Relaxed structures: GeSe

A second layer was laid on a sheet of GeSe, in different stackings. The atoms and the in-plane lattice relaxed, and the threefold axis kept the layers from sliding.

A sheet of GeSe, relaxed in rev-vdW-DF2 (Quantum ESPRESSO):
2
Lattice="3.1491 -1.8181 0 0 3.6362 0 0 0 14.3716" pbc="T T F"
Ge 0 0 6.465
Se 1.05 1.818 7.907

A sheet of GeSe, two layers, parallel, Ge over Ge, relaxed in rev-vdW-DF2 (Quantum ESPRESSO):
4
Lattice="3.1611 -1.825 0 0 3.6501 0 0 0 18.8884" pbc="T T F"
Ge 0 0 6.414
Se 1.054 1.825 7.857
Ge 0 0 11.035
Se 1.054 1.825 12.471

A sheet of GeSe, two layers, parallel, Ge over Se, relaxed in rev-vdW-DF2 (Quantum ESPRESSO):
4
Lattice="3.1502 -1.8188 0 0 3.6376 0 0 0 19.5884" pbc="T T F"
Ge 0 0 6.39
Se 1.05 1.819 7.835
Ge 1.05 1.819 11.755
Se 2.1 0 13.198

A sheet of GeSe, two layers, turned 180°, Ge over Ge, relaxed in rev-vdW-DF2 (Quantum ESPRESSO):
4
Lattice="3.1704 -1.8304 0 0 3.6608 0 0 0 18.8884" pbc="T T F"
Ge 0 0 6.489
Se 1.057 1.83 7.93
Ge 0 0 10.964
Se 2.114 0 12.394

A sheet of GeSe, two layers, turned 180°, Ge over a hollow, relaxed in rev-vdW-DF2 (Quantum ESPRESSO):
4
Lattice="3.1683 -1.8292 0 0 3.6584 0 0 0 18.8884" pbc="T T F"
Ge 0 0 6.459
Se 1.056 1.829 7.898
Ge 2.112 0 10.994
Se 1.056 1.829 12.426
